Relaxed structures: Ge2Si3C3Sn2

In Ge2Si3C3Sn2, every Si atom was replaced by V or Pb. Each began in the structure of Ge2Si3C3Sn2, and the atoms and the lattice relaxed within its symmetry.

Ge2Si3C3Sn2 (P3m1), relaxed in PBE (VASP):
{"group": "P3m1", "cell": {"a": 3.625, "c": 15.077}, "sites": [["C", "1a", 0, 0, 0.7525], ["C", "1b", "1/3", "2/3", 0.9505], ["C", "1c", "2/3", "1/3", 0.3349], ["Ge", "1a", 0, 0, 0.144], ["Ge", "1b", "1/3", "2/3", 0.5603], ["Si", "1a", 0, 0, 0.6263], ["Si", "1a", 0, 0, 0.9854], ["Si", "1c", "2/3", "1/3", 0.2093], ["Sn", "1b", "1/3", "2/3", 0.3846], ["Sn", "1b", "1/3", "2/3", 0.8022]]}

Ge2Pb3C3Sn2 (P3m1), unstable to distortion according to a learned potential, relaxed in PBE (VASP):
{"group": "P3m1", "cell": {"a": 3.545, "c": 20.772}, "sites": [["C", "1a", 0, 0, 0.7763], ["C", "1b", "1/3", "2/3", 0.9172], ["C", "1c", "2/3", "1/3", 0.3567], ["Ge", "1a", 0, 0, 0.1018], ["Ge", "1b", "1/3", "2/3", 0.5279], ["Pb", "1a", 0, 0, 0.6614], ["Pb", "1a", 0, 0, 0.9642], ["Pb", "1c", "2/3", "1/3", 0.2415], ["Sn", "1b", "1/3", "2/3", 0.3916], ["Sn", "1b", "1/3", "2/3", 0.8115]]}

Ge2V3C3Sn2 (P3m1), held on the lattice of Ge2Si3C3Sn2, spin-polarized, relaxed in PBE (VASP):
{"group": "P3m1", "cell": {"a": 3.624, "c": 15.076}, "sites": [["C", "1a", 0, 0, 0.7973], ["C", "1b", "1/3", "2/3", 0.9498], ["C", "1c", "2/3", "1/3", 0.3319], ["Ge", "1a", 0, 0, 0.1165], ["Ge", "1b", "1/3", "2/3", 0.5664], ["Sn", "1b", "1/3", "2/3", 0.3828], ["Sn", "1b", "1/3", "2/3", 0.7948], ["V", "1a", 0, 0, 0.6643], ["V", "1a", 0, 0, 0.9407], ["V", "1c", "2/3", "1/3", 0.2055]]}
